Orthorhombic Co3PdB2 from first principles

The starting structure is that of Co2B (I4/mcm), with 1/4 of the Co replaced by Pd in one ordered arrangement.

VASP relaxed the cell in PBEsol, with PBE PAW potentials (B, Co, Pd), a 520 eV cutoff, Gaussian smearing of 0.1 eV. That geometry also served for r2SCAN (VASP) and all-electron LDA (FLEUR). A copy was also relaxed with the machine-learned potential PET-OMat-S.

Computing times, on virtual CPUs of a shared server
Method | k-points | One run
PBEsol (VASP) | 12×12×12 | not given
LDA (FLEUR) | 12×12×12 | 14 min on 8 CPUs
r2SCAN (VASP) | 12×12×12 | not given
PET-OMat-S | n/a | under 1 s on 1 CPU
One run is the wall time to compute the 6-atom cell from scratch, at fixed geometry with those k-points, plus any analysis of its bands, orbitals and charges, which differs between methods.

The density of states is a broadened average over interpolated bands, and can be 20% or more from the value at the Fermi level itself. Bulk Co3PdB2 was computed with parallel spins. At its relaxed geometry under PBEsol, the lower of two antiparallel starts ends within 15 meV per magnetic atom, so the true order is left open.

data_Co3PdB2
_symmetry_space_group_name_H-M 'Fmm2'
_symmetry_Int_Tables_number 42
_cell_length_a 4.313
_cell_length_b 7.196
_cell_length_c 7.108
_cell_angle_alpha 90
_cell_angle_beta 90
_cell_angle_gamma 90
loop_
_atom_site_label
_atom_site_fract_x
_atom_site_fract_y
_atom_site_fract_z
B1 0.25 0.25 0.2567
Co1 0 0 0.3243
Co2 0 0.1678 0.0005
Pd1 0 0 0.6613

At 0 K, PET-OMat-S finds it unstable, with imaginary vibration at the zone centre (down to 60i cm⁻¹).

Formation energy (eV/atom): PBEsol gives −0.148, PET-OMat-S gives −0.107
Spin moment per atom (μB): PBEsol gives 0.46, r2SCAN gives 0.71, LDA gives 0.37
Volume per atom (Å³): PBEsol gives 9.19, PET-OMat-S gives 9.54
Density of states at E_F (states/eV per atom): PBEsol gives 1.17, r2SCAN gives 0.65, LDA gives 1.20

It has no band gap in PBEsol, and the states at the Fermi level are mainly Co d.